Relaxed structures: Y2In3Al3N8

One point defect at a time was put into Y2In3Al3N8: In-on-Al antisite (site 1 of 2); Y vacancy (site 2 of 2). The perfect cell has 32 atoms. Its lattice was held, and the atoms relaxed.

Y2In3Al3N8 (P-4), relaxed in HSE06:
{"group": "P-4", "cell": {"a": 4.832, "c": 9.553}, "sites": [["Al", "1c", 0.5, 0.5, 0], ["Al", "2g", 0, 0.5, 0.2394], ["In", "1d", 0.5, 0.5, 0.5], ["In", "2g", 0, 0.5, 0.7615], ["N", "4h", 0.2291, 0.7242, 0.3571], ["N", "4h", 0.2513, 0.2998, 0.1211], ["Y", "1a", 0, 0, 0], ["Y", "1b", 0, 0, 0.5]]}

Y2In3Al3N8 (P-4), relaxed in PBEsol:
{"group": "P-4", "cell": {"a": 4.826, "c": 9.557}, "sites": [["Al", "1c", 0.5, 0.5, 0], ["Al", "2g", 0, 0.5, 0.2393], ["In", "1d", 0.5, 0.5, 0.5], ["In", "2g", 0, 0.5, 0.7614], ["N", "4h", 0.2287, 0.7245, 0.3572], ["N", "4h", 0.2508, 0.2997, 0.1209], ["Y", "1a", 0, 0, 0], ["Y", "1b", 0, 0, 0.5]]}

A neutral In-on-Al antisite (site 1 of 2) in Y2In3Al3N8 (P-4), 32-atom cell, relaxed in HSE06:
32
Lattice="-4.8315 4.8315 0 -4.8315 -4.8315 0 0 4.8315 9.5531" pbc="T T T"
N -6.178 1.331 1.022
N -3.485 3.501 1.022
N -3.38 -1.208 1.155
N -1.451 1.208 1.155
In -4.832 -2.416 2.267
In -7.247 0 2.285
Al -2.416 0 2.288
In -4.832 2.416 2.289
N -3.508 1.095 3.41
N -6.155 3.737 3.41
N -6.082 -1.244 3.551
N -8.413 1.244 3.551
Y -4.811 -0.002 4.811
In -2.425 2.35 4.833
In -7.238 2.482 4.833
Y -4.852 4.834 4.811
N -5.933 1.352 6.134
N -3.73 3.48 6.134
N -8.549 3.532 6.197
N -5.945 6.131 6.197
In -2.416 4.832 7.212
Al -4.832 2.416 7.268
In -7.247 4.832 7.335
Al -4.832 7.247 7.268
N -1.234 3.411 8.338
N -3.597 6.252 8.338
N -3.624 1.465 8.407
N -6.039 3.367 8.407
Al -2.415 2.463 9.504
Y -4.795 4.831 9.51
Y -0.037 4.832 9.51
Al -2.416 7.2 9.504

A neutral In-on-Al antisite (site 1 of 2) in Y2In3Al3N8 (P-4), 32-atom cell, relaxed in PBEsol:
32
Lattice="-4.826 4.826 0 -4.826 -4.826 0 0 4.826 9.5565" pbc="T T T"
N -6.17 1.331 1.021
N -3.483 3.495 1.021
N -3.378 -1.202 1.153
N -1.448 1.202 1.153
In -4.826 -2.413 2.262
In -7.239 0 2.288
Al -2.413 0 2.288
In -4.826 2.413 2.296
N -3.506 1.088 3.412
N -6.146 3.738 3.412
N -6.074 -1.246 3.554
N -8.404 1.246 3.554
Y -4.81 -0.002 4.811
In -2.425 2.34 4.835
In -7.227 2.486 4.835
Y -4.842 4.828 4.811
N -5.925 1.351 6.134
N -3.727 3.475 6.134
N -8.543 3.532 6.199
N -5.935 6.12 6.199
In -2.413 4.826 7.213
Al -4.826 2.413 7.27
In -7.239 4.826 7.338
Al -4.826 7.239 7.271
N -1.23 3.409 8.343
N -3.596 6.243 8.343
N -3.623 1.464 8.412
N -6.029 3.362 8.412
Al -2.415 2.463 9.508
Y -4.793 4.826 9.515
Y -0.033 4.826 9.515
Al -2.411 7.189 9.508

A neutral In-on-Al antisite (site 1 of 2) in Y2In3Al3N8 (P-4), 32-atom cell, relaxed in r2SCAN:
32
Lattice="-4.8377 4.8377 0 -4.8377 -4.8377 0 0 4.8377 9.5576" pbc="T T T"
N -6.19 1.338 1.018
N -3.486 3.5 1.018
N -3.378 -1.207 1.152
N -1.46 1.207 1.152
In -4.838 -2.419 2.261
In -7.257 0 2.286
Al -2.419 0 2.284
In -4.838 2.419 2.292
N -3.51 1.089 3.406
N -6.165 3.749 3.406
N -6.092 -1.251 3.553
N -8.421 1.251 3.553
Y -4.82 -0.003 4.813
In -2.431 2.346 4.838
In -7.244 2.491 4.838
Y -4.855 4.841 4.813
N -5.936 1.358 6.142
N -3.739 3.48 6.142
N -8.565 3.536 6.207
N -5.948 6.139 6.207
In -2.419 4.838 7.215
Al -4.838 2.419 7.275
In -7.257 4.838 7.342
Al -4.838 7.257 7.275
N -1.235 3.41 8.342
N -3.602 6.265 8.342
N -3.63 1.475 8.413
N -6.046 3.363 8.413
Al -2.42 2.469 9.507
Y -4.803 4.838 9.514
Y -0.035 4.837 9.514
Al -2.418 7.207 9.507

A neutral Y vacancy (site 2 of 2) in Y2In3Al3N8 (P-4), 32-atom cell, spin-polarized, relaxed in HSE06:
{"group": "I-4", "cell": {"a": 6.833, "c": 19.106}, "sites": [["Al", "2c", 0, 0.5, 0.25], ["Al", "2d", 0, 0.5, 0.75], ["Al", "8g", 0.2452, 0.2535, 0.6303], ["In", "4f", 0, 0.5, 0.5037], ["In", "8g", 0.2448, 0.2465, 0.871], ["N", "8g", 0.0201, 0.2512, 0.5723], ["N", "8g", 0.0237, 0.7252, 0.8099], ["N", "8g", 0.0245, 0.7228, 0.3118], ["N", "8g", 0.0258, 0.2665, 0.0736], ["Y", "2b", 0, 0, 0.5], ["Y", "4e", 0, 0, 0.2516]]}

A neutral Y vacancy (site 2 of 2) in Y2In3Al3N8 (P-4), 32-atom cell, spin-polarized, relaxed in PBEsol:
{"group": "I-4", "cell": {"a": 6.825, "c": 19.113}, "sites": [["Al", "2c", 0, 0.5, 0.25], ["Al", "2d", 0, 0.5, 0.75], ["Al", "8g", 0.2447, 0.7453, 0.8701], ["In", "4f", 0, 0.5, 0.5026], ["In", "8g", 0.2441, 0.2443, 0.8716], ["N", "8g", 0.0192, 0.2513, 0.5722], ["N", "8g", 0.0233, 0.7265, 0.8095], ["N", "8g", 0.0255, 0.7221, 0.312], ["N", "8g", 0.0272, 0.2646, 0.0733], ["Y", "2b", 0, 0, 0.5], ["Y", "4e", 0, 0, 0.2526]]}

A neutral Y vacancy (site 2 of 2) in Y2In3Al3N8 (P-4), 32-atom cell, spin-polarized, relaxed in r2SCAN:
{"group": "I-4", "cell": {"a": 6.842, "c": 19.115}, "sites": [["Al", "2c", 0, 0.5, 0.25], ["Al", "2d", 0, 0.5, 0.75], ["Al", "8g", 0.2454, 0.2543, 0.6303], ["In", "4f", 0, 0.5, 0.5034], ["In", "8g", 0.2441, 0.2453, 0.8713], ["N", "8g", 0.0204, 0.2512, 0.5726], ["N", "8g", 0.0243, 0.7251, 0.8096], ["N", "8g", 0.0256, 0.7215, 0.3119], ["N", "8g", 0.0272, 0.2651, 0.0734], ["Y", "2b", 0, 0, 0.5], ["Y", "4e", 0, 0, 0.2522]]}
